Rb2AsF5 (I4mm)

Rb2AsF5 was built from Cs2AsF5 (I4mm) by replacing Cs by Rb.

How was it computed?
We optimised the atoms and lattice with plane-wave HSE06 in our DFT code, keeping the symmetry. We then ran G0W0@LDA (ABINIT) on the result. For comparison we relaxed it with r2SCAN (our DFT code).

Computing times, on virtual CPUs of a shared AMD EPYC server
Method | k-points | One run
HSE06 (our DFT code) | 5×5×5 | 60 s on 2 CPUs
r2SCAN (our DFT code) | 5×5×5 | 28 s on 1 CPU
rSCAN (GPAW) | 5×5×5 | not given
SCAN+rVV10 (VASP) | 5×5×5 | not given
DD-PBE0 (VASP) | 3×3×3 | not given
G0W0@LDA (ABINIT) | 2×2×2 | not given
G0W0+BSE (VASP) | 5×5×5 | not given
One run is the wall time to compute the 8-atom cell from scratch, at fixed geometry with those k-points, plus any analysis of its bands, orbitals and charges, which differs between methods. One run of DD-PBE0 (VASP) leaves out the run for its permittivity. The time of a method with +BSE in its name includes its semilocal bands and screening, but not the run whose gap it borrows.

The G0W0@LDA gap is rough, as its k-mesh is coarse.

What does the calculation predict?
Band gap (eV): HSE06 gives 6.44, G0W0@LDA gives 8.18, r2SCAN gives 5.62
Formation energy (eV/atom): HSE06 gives −2.551, r2SCAN gives −2.663
Volume per atom (Å³): HSE06 gives 20.28, r2SCAN gives 19.23

In HSE06 the gap is indirect. Local-orbital LDA in the program SIESTA disagrees on the volume per atom, giving 17.03 Å³. LDA in our DFT code disagrees on the volume per atom, giving 17.43 Å³. Excitons were added by the Bethe-Salpeter equation (G0W0+BSE, in VASP), on PBEsol bands moved rigidly to the gap of G0W0@LDA. In tests, such excitons' binding energies lay up to 35% above those of published calculations. The ions are held still. In a polar crystal their screening weakens the real binding, at times severalfold if it is well under 1 eV. The equation's k-mesh and limited bands can put its refractive index 5% off, or 10% near the absorption edge. Too narrow a borrowed gap puts the excitons too low by as much, and an index too high. In G0W0+BSE, the lowest direct exciton's binding energy is 2.51 eV, the lowest bright exciton's energy is 5.74 eV and the mean refractive index at 589 nm is 1.50. The binding energy counts from the smallest direct gap, and that exciton is bright.

What is known of its stability?
At 0 K, HSE06 finds no imaginary vibration at the zone centre.

Where are the atoms?
The crystal is tetragonal (I4mm). Its primitive cell in JSON:
{"lattice_angstrom": [[-3.211, 3.211, 3.9346], [3.211, -3.211, 3.9346], [3.211, 3.211, -3.9346]], "species": ["F", "F", "F", "F", "F", "As", "Rb", "Rb"], "fractional": [[0.5468, 0.5468, 0.0], [0.9566, 0.5295, 0.0], [0.9566, 0.9566, 0.4272], [0.5295, 0.9566, 0.0], [0.5295, 0.5295, 0.5728], [0.7708, 0.7708, 0.0], [0.5009, 0.0009, 0.5], [0.0009, 0.5009, 0.5]]}